Relaxed structures: Sc3AlN4

One point defect at a time was put into Sc3AlN4: N vacancy (next to 6 Sc); Li interstitial. The perfect cell has 32 atoms. Its lattice was held, and the atoms relaxed.

A neutral N vacancy (next to 6 Sc) in Sc3AlN4 (Pm-3m), 32-atom cell, relaxed in PBE (Quantum ESPRESSO):
{"group": "Im-3m", "cell": {"a": 8.861}, "sites": [["Al", "8c", 0.25, 0.25, 0.25], ["N", "6b", 0, 0, 0.5], ["N", "24h", 0, 0.2487, 0.2487], ["Sc", "12d", 0, 0.25, 0.5], ["Sc", "12e", 0, 0, 0.2568]]}

A neutral Li interstitial in Sc3AlN4 (Pm-3m), 32-atom cell, relaxed in PBE (Quantum ESPRESSO):
{"group": "R3m", "cell": {"a": 12.531, "c": 7.674}, "sites": [["Al", "3a", 0, 0, 0.5955], ["Al", "9b", 0.1676, 0.3352, 0.8328], ["Li", "3a", 0, 0, 0.3111], ["N", "3a", 0, 0, 0.0029], ["N", "9b", 0.0827, 0.1655, 0.6708], ["N", "9b", 0.167, 0.334, 0.3291], ["N", "9b", 0.1758, 0.0879, 0.3139], ["N", "18c", 0.0003, 0.2532, 0.9933], ["Sc", "9b", 0.0885, 0.177, 0.1524], ["Sc", "9b", 0.1748, 0.0874, 0.8428], ["Sc", "18c", 0.0866, 0.4195, 0.1592]]}
